Computed properties of AlGa2BN4 (Amm2)

This crystal was derived from AlB3N4 (Amm2; itself made from BN by substitution) by replacing 66.7% of the B by Ga in an ordered pattern.

The geometry is from PBEsol (VASP, 520 eV cutoff) under symmetry constraints. Single-point runs followed with r2SCAN+D3(BJ) (GPAW). Values from the machine-learned potential PET-MAD-S 1.6+D3(BJ) and PBE (GPAW) follow a separate relaxation.

Computing times, on virtual CPUs of a shared server
Method | k-points | One run
PBEsol (VASP) | 10×6×6 | not given
PBE (GPAW) | 10×6×6 | 2 min on 2 CPUs
r2SCAN+D3(BJ) (GPAW) | 10×6×6 | 2.9 min on 4 CPUs
PET-MAD-S 1.6+D3(BJ) | n/a | under 1 s on 1 CPU
One run is the wall time to compute the 8-atom cell from scratch, at fixed geometry with those k-points, plus any analysis of its bands, orbitals and charges, which differs between methods.

A machine-learned potential finds that this structure, once disturbed, distorts and gains at least 48 meV per atom.

Property | PBEsol | PET-MAD-S 1.6+D3(BJ) | r2SCAN+D3(BJ) | PBE
Band gap (eV) | 2.47 | n/a | 3.06 | 2.29
Formation energy (eV/atom) | −0.796 | −0.886 | n/a | −0.570
Volume per atom (Å³) | 9.68 | 9.58 | n/a | 10.16
Mean static permittivity | 18.3 | n/a | n/a | n/a
Harmonic-mean electron mass (m_e) | 0.432 | n/a | n/a | 0.258
Harmonic-mean hole mass (m_e) | 0.47 | n/a | n/a | 0.43

In PBEsol the gap is indirect; the valence edge is mainly N p.

At 0 K, PBEsol finds it unstable against strain.

The crystal is orthorhombic (Amm2). Its primitive cell in extended XYZ format, in Å:
8
Lattice="3.0196 0 0 0 3.0019 4.2715 0 -3.0019 4.2715" pbc="T T T"
B 0 0 8.474
Ga 1.51 1.493 6.412
Ga 1.51 -1.493 6.412
N 1.51 0 0.879
N 0 -1.654 3.351
N 0 1.654 3.351
N 1.51 0 5.287
Al 0 0 4.278

Al has 4 N at 1.82 to 1.90 Å; Ga has 4 N at 1.87 to 1.97 Å; B has 4 N at 1.59 to 1.78 Å.